Relaxed structures: GaAlSbBi

Films of GaAlSbBi with (11-20) faces were cut to different thicknesses. Each has the bulk's composition, and bare surfaces. Indices refer to the conventional cell of the ordered crystal (R3m). The in-plane lattice was held at the bulk's, and all atoms relaxed.

The (11-20) surface of GaAlSbBi (R3m), 4.5 Å film, relaxed in PBE (VASP):
8
Lattice="7.7518 0 0 -2.5853 7.3102 0 0 0 15.2383" pbc="T T F"
Bi 4.076 2.584 6.108
Sb -1.09 6.267 6.284
Ga 6.274 3.806 7.293
Al 3.656 0.137 7.363
Ga 7.567 0.151 7.945
Al 2.364 3.792 7.876
Sb 0.203 2.612 8.955
Bi 2.784 6.239 9.13

The (11-20) surface of GaAlSbBi (R3m), 6.7 Å film, relaxed in PBE (VASP):
12
Lattice="7.7518 0 0 -2.5853 7.3102 0 0 0 17.4767" pbc="T T F"
Bi 3.836 2.777 6.175
Sb -1.328 6.416 6.29
Al 3.619 0.154 7.036
Ga 6.274 3.818 6.993
Sb 0.209 2.613 8.738
Al 2.856 3.362 8.738
Bi 2.803 6.214 8.738
Ga -2.255 7.169 8.738
Al 3.619 0.154 10.441
Ga 6.274 3.818 10.484
Sb -1.328 6.416 11.187
Bi 3.836 2.777 11.302

The (11-20) surface of GaAlSbBi (R3m), 9.0 Å film, relaxed in PBE (VASP):
16
Lattice="7.7518 0 0 -2.5853 7.3102 0 0 0 19.715" pbc="T T F"
Bi 3.85 2.766 6.087
Sb -1.327 6.415 6.311
Al 3.581 0.204 7.1
Ga 6.21 3.838 7.072
Al 2.718 3.495 8.534
Ga -2.398 7.244 8.658
Sb 0.142 2.657 8.795
Bi 2.723 6.278 8.847
Bi 4.015 2.622 10.869
Sb -1.151 6.312 10.92
Ga -1.106 3.588 11.057
Al 1.425 7.15 11.181
Ga 7.502 0.183 12.643
Al 2.288 3.859 12.615
Sb -0.034 2.76 13.404
Bi 2.557 6.421 13.628
